PbMgSe2 (P3m1)

This crystal was built from PbCdSe2 (P3m1; itself made from CdSe by substitution) by replacing Cd by Mg.

PBEsol: plane-wave DFT (Quantum ESPRESSO), gave the structure
GLLB-SC: DFT with a model potential (GPAW), at the PBEsol geometry
PET-MAD-S 1.6: machine-learned potential, relaxed for itself

Computing times, on virtual CPUs of a shared server
Method | k-points | One run
PBEsol (Quantum ESPRESSO) | 7×7×3 | 1.9 min on 1 CPU
GLLB-SC (GPAW) | 7×7×3 | not given
PET-MAD-S 1.6 | n/a | 1 s on 1 CPU
One run is the wall time to compute the 4-atom cell from scratch, at fixed geometry with those k-points, plus any analysis of its bands, orbitals and charges, which differs between methods.

A machine-learned potential finds that this structure, once disturbed, distorts and gains at least 48 meV per atom. Spin-orbit coupling is left out of the properties listed below, though the crystal holds Pb.

The crystal is trigonal (P3m1). Its primitive cell in POSCAR format:
PbMgSe2
1.0
4.2634 0 0
-2.1317 3.6923 0
0 0 8.0137
Se Mg Pb
2 1 1
Direct
0 0 0.831
0.6667 0.3333 0.4085
0 0 0.5016
0.6667 0.3333 0.0106

Mg has 4 Se at 2.57 to 2.64 Å; Pb has 4 Se at 2.85 to 3.19 Å.

Property | Method and value
Band gap (eV) | PBEsol gives 0.92, GLLB-SC gives 2.14
Formation energy (eV/atom) | PBEsol gives −0.714, PET-MAD-S 1.6 gives −0.922
Volume per atom (Å³) | PBEsol gives 31.54, PET-MAD-S 1.6 gives 32.18
Harmonic-mean electron mass (m_e) | GLLB-SC gives 0.468
Harmonic-mean hole mass (m_e) | GLLB-SC gives 0.59

In PBEsol the gap is indirect; the valence edge is mainly Se p.

At 0 K, PET-MAD-S 1.6 finds it unstable, with imaginary vibration at the zone centre (down to 29i cm⁻¹).